Computed properties of Mg2Hg2Se3S (Pm)

Mg2Hg2Se3S was modelled from MgHgSe2 (Pmn21) by replacing 25% of the Se by S in an ordered pattern.

Method
We optimised the atoms and lattice with plane-wave HSE06 in our DFT code, keeping the symmetry. For comparison we relaxed it with r2SCAN (our DFT code) and the machine-learned potential PET-OMAD-S.

Computing times, on virtual CPUs of a shared AMD EPYC server
Method | k-points | One run
HSE06 (our DFT code) | 7×3×5 | 77 s on 4 CPUs
r2SCAN (our DFT code) | 7×3×5 | 84 s on 1 CPU
MN15-L (VASP) | 7×3×5 | not given
M06-SX (VASP) | 4×2×3 | not given
PET-OMAD-S | n/a | under 1 s on 1 CPU
One run is the wall time to compute the 8-atom cell from scratch, at fixed geometry with those k-points, plus any analysis of its bands, orbitals and charges, which differs between methods.

Spin-orbit coupling is left out of the properties listed below, though the crystal holds Hg.

Structure
The crystal is monoclinic (Pm). Its primitive cell in POSCAR format:
Mg2Hg2Se3S
1.0
4.2567 0 0
0 8.4436 0.0069
0 0.0049 5.9953
Mg S Se Hg
2 1 3 2
Direct
0 0.1328 0.9927
0.5 0.8772 0.4956
0 0.3695 0.7558
0.5 0.625 0.257
0 0.8851 0.7372
0.5 0.1196 0.235
0 0.6251 0.991
0.5 0.3658 0.5123

Stability
At 0 K, HSE06 finds no imaginary vibration at the zone centre, though PBEsol in our DFT code finds a vibration that is very soft or unstable. Its HSE06 energy of mixing from MgHgSe2 and MgHgS2 in the Pmn21 structure is +15 meV/atom.

Properties
Property | Method and value
Band gap (eV) | HSE06 gives 1.46, r2SCAN gives 1.00
Volume per atom (Å³) | HSE06 gives 26.94, r2SCAN gives 26.93, PET-OMAD-S gives 26.50
Bulk modulus (GPa) | PET-OMAD-S gives 49
Harmonic-mean electron mass (m_e) | r2SCAN gives 0.138
Shear modulus (GPa) | PET-OMAD-S gives 13
Debye temperature from elasticity (K) | PET-OMAD-S gives 173

In HSE06 the gap is nearly direct. Local-orbital PBEsol+D3(BJ) in the program GPAW disagrees on the band gap, giving 0.50 eV. PBEsol in the program VASP disagrees on the band gap, giving 0.57 eV.